Relaxed structures: NbSnS2Se2

Biaxial strain was applied to NbSnS2Se2 in the (0001) plane. Positive strain is tensile. Indices refer to the conventional cell of the ordered crystal (P-3m1). The atoms and the rest of the lattice relaxed, so that the only stress is the imposed one.

NbSnS2Se2 (P-3m1), relaxed in r2SCAN+D3(BJ) (VASP):
{"group": "P-3m1", "cell": {"a": 3.582, "c": 12.083}, "sites": [["Nb", "1a", 0, 0, 0], ["S", "2d", "1/3", "2/3", 0.6234], ["Se", "2d", "1/3", "2/3", 0.1325], ["Sn", "1b", 0, 0, 0.5]]}

NbSnS2Se2 (P-3m1), -0.5% biaxial strain in the (0001) plane, relaxed in r2SCAN+D3(BJ) (VASP):
{"group": "P-3m1", "cell": {"a": 3.564, "c": 12.126}, "sites": [["Nb", "1a", 0, 0, 0], ["S", "2d", "1/3", "2/3", 0.6235], ["Se", "2d", "1/3", "2/3", 0.1326], ["Sn", "1b", 0, 0, 0.5]]}

NbSnS2Se2 (P-3m1), -0.5% biaxial strain in the (0001) plane, relaxed in rev-vdW-DF2 (VASP):
{"group": "P-3m1", "cell": {"a": 3.57, "c": 12.007}, "sites": [["Nb", "1a", 0, 0, 0], ["S", "2d", "1/3", "2/3", 0.6273], ["Se", "2d", "1/3", "2/3", 0.1355], ["Sn", "1b", 0, 0, 0.5]]}

NbSnS2Se2 (P-3m1), +0.5% biaxial strain in the (0001) plane, relaxed in r2SCAN+D3(BJ) (VASP):
{"group": "P-3m1", "cell": {"a": 3.6, "c": 12.041}, "sites": [["Nb", "1a", 0, 0, 0], ["S", "2d", "1/3", "2/3", 0.6233], ["Se", "2d", "1/3", "2/3", 0.1323], ["Sn", "1b", 0, 0, 0.5]]}

NbSnS2Se2 (P-3m1), +0.5% biaxial strain in the (0001) plane, relaxed in rev-vdW-DF2 (VASP):
{"group": "P-3m1", "cell": {"a": 3.606, "c": 11.916}, "sites": [["Nb", "1a", 0, 0, 0], ["S", "2d", "1/3", "2/3", 0.6273], ["Se", "2d", "1/3", "2/3", 0.1352], ["Sn", "1b", 0, 0, 0.5]]}

NbSnS2Se2 (P-3m1), +1% biaxial strain in the (0001) plane, relaxed in r2SCAN+D3(BJ) (VASP):
{"group": "P-3m1", "cell": {"a": 3.617, "c": 11.999}, "sites": [["Nb", "1a", 0, 0, 0], ["S", "2d", "1/3", "2/3", 0.6233], ["Se", "2d", "1/3", "2/3", 0.1322], ["Sn", "1b", 0, 0, 0.5]]}

NbSnS2Se2 (P-3m1), +1% biaxial strain in the (0001) plane, relaxed in rev-vdW-DF2 (VASP):
{"group": "P-3m1", "cell": {"a": 3.624, "c": 11.87}, "sites": [["Nb", "1a", 0, 0, 0], ["S", "2d", "1/3", "2/3", 0.6273], ["Se", "2d", "1/3", "2/3", 0.1351], ["Sn", "1b", 0, 0, 0.5]]}

NbSnS2Se2 (P-3m1), +1% biaxial strain in the (0001) plane, other dimensions held, relaxed in r2SCAN+D3(BJ) (VASP):
{"group": "P-3m1", "cell": {"a": 3.617, "c": 12.083}, "sites": [["Nb", "1a", 0, 0, 0], ["S", "2d", "1/3", "2/3", 0.6225], ["Se", "2d", "1/3", "2/3", 0.1314], ["Sn", "1b", 0, 0, 0.5]]}

NbSnS2Se2 (P-3m1), +1% biaxial strain in the (0001) plane, other dimensions held, relaxed in rev-vdW-DF2 (VASP):
{"group": "P-3m1", "cell": {"a": 3.624, "c": 11.962}, "sites": [["Nb", "1a", 0, 0, 0], ["S", "2d", "1/3", "2/3", 0.6264], ["Se", "2d", "1/3", "2/3", 0.1342], ["Sn", "1b", 0, 0, 0.5]]}
